Relaxed structures: MgZnSe2

In MgZnSe2, every Mg atom was replaced by Ca, Sn or Pb. Each began in the structure of MgZnSe2, and the atoms and the lattice relaxed within its symmetry.

MgZnSe2 (I-42d), relaxed in LDA (GPAW):
{"group": "I-42d", "cell": {"a": 5.738, "c": 11.353}, "sites": [["Mg", "4a", 0, 0, 0], ["Se", "8d", 0.2315, 0.75, 0.625], ["Zn", "4b", 0, 0, 0.5]]}

MgZnSe2 (I-42d), relaxed in MS-B86bl (VASP):
{"group": "I-42d", "cell": {"a": 5.862, "c": 11.694}, "sites": [["Mg", "4a", 0, 0, 0], ["Se", "8d", 0.234, 0.75, 0.625], ["Zn", "4b", 0, 0, 0.5]]}

MgZnSe2 (I-42d), relaxed in PBEsol0 (VASP):
{"group": "I-42d", "cell": {"a": 5.778, "c": 11.469}, "sites": [["Mg", "4a", 0, 0, 0], ["Se", "8d", 0.2343, 0.75, 0.625], ["Zn", "4b", 0, 0, 0.5]]}

MgZnSe2 (I-42d), relaxed in WC (SIESTA):
{"group": "I-42d", "cell": {"a": 5.858, "c": 11.635}, "sites": [["Mg", "4a", 0, 0, 0], ["Se", "8d", 0.2343, 0.75, 0.625], ["Zn", "4b", 0, 0, 0.5]]}

CaZnSe2 (I-42d), relaxed in LDA (GPAW):
{"group": "I-42d", "cell": {"a": 6.783, "c": 8.174}, "sites": [["Ca", "4a", 0, 0, 0], ["Se", "8d", 0.2007, 0.75, 0.625], ["Zn", "4b", 0, 0, 0.5]]}

CaZnSe2 (I-42d), relaxed in r2SCAN (GPAW):
{"group": "I-42d", "cell": {"a": 6.818, "c": 8.866}, "sites": [["Ca", "4a", 0, 0, 0], ["Se", "8d", 0.2006, 0.75, 0.625], ["Zn", "4b", 0, 0, 0.5]]}

CaZnSe2 (I-42d), relaxed in PBEsol0 (VASP):
{"group": "I-42d", "cell": {"a": 6.805, "c": 8.613}, "sites": [["Ca", "4a", 0, 0, 0], ["Se", "8d", 0.2014, 0.75, 0.625], ["Zn", "4b", 0, 0, 0.5]]}

CaZnSe2 (I-42d), relaxed in WC (SIESTA):
{"group": "I-42d", "cell": {"a": 6.909, "c": 8.376}, "sites": [["Ca", "4a", 0, 0, 0], ["Se", "8d", 0.2057, 0.75, 0.625], ["Zn", "4b", 0, 0, 0.5]]}

SnZnSe2 (I-42d), unstable to distortion according to a learned potential, relaxed in LDA (GPAW):
{"group": "I-42d", "cell": {"a": 6.906, "c": 7.919}, "sites": [["Se", "8d", 0.1973, 0.75, 0.625], ["Sn", "4a", 0, 0, 0], ["Zn", "4b", 0, 0, 0.5]]}

SnZnSe2 (I-42d), unstable to distortion according to a learned potential, relaxed in PBEsol0 (VASP):
{"group": "I-42d", "cell": {"a": 6.937, "c": 8.209}, "sites": [["Se", "8d", 0.1981, 0.75, 0.625], ["Sn", "4a", 0, 0, 0], ["Zn", "4b", 0, 0, 0.5]]}

SnZnSe2 (I-42d), unstable to distortion according to a learned potential, relaxed in WC (SIESTA):
{"group": "I-42d", "cell": {"a": 7.081, "c": 8.022}, "sites": [["Se", "8d", 0.2004, 0.75, 0.625], ["Sn", "4a", 0, 0, 0], ["Zn", "4b", 0, 0, 0.5]]}

PbZnSe2 (I-42d), unstable to distortion according to a learned potential, relaxed in LDA (GPAW):
{"group": "I-42d", "cell": {"a": 6.97, "c": 8.049}, "sites": [["Pb", "4a", 0, 0, 0], ["Se", "8d", 0.1894, 0.75, 0.625], ["Zn", "4b", 0, 0, 0.5]]}

PbZnSe2 (I-42d), unstable to distortion according to a learned potential, relaxed in PBEsol0 (VASP):
{"group": "I-42d", "cell": {"a": 6.984, "c": 8.439}, "sites": [["Pb", "4a", 0, 0, 0], ["Se", "8d", 0.1908, 0.75, 0.625], ["Zn", "4b", 0, 0, 0.5]]}

PbZnSe2 (I-42d), unstable to distortion according to a learned potential, relaxed in WC (SIESTA):
{"group": "I-42d", "cell": {"a": 7.145, "c": 8.132}, "sites": [["Pb", "4a", 0, 0, 0], ["Se", "8d", 0.1928, 0.75, 0.625], ["Zn", "4b", 0, 0, 0.5]]}
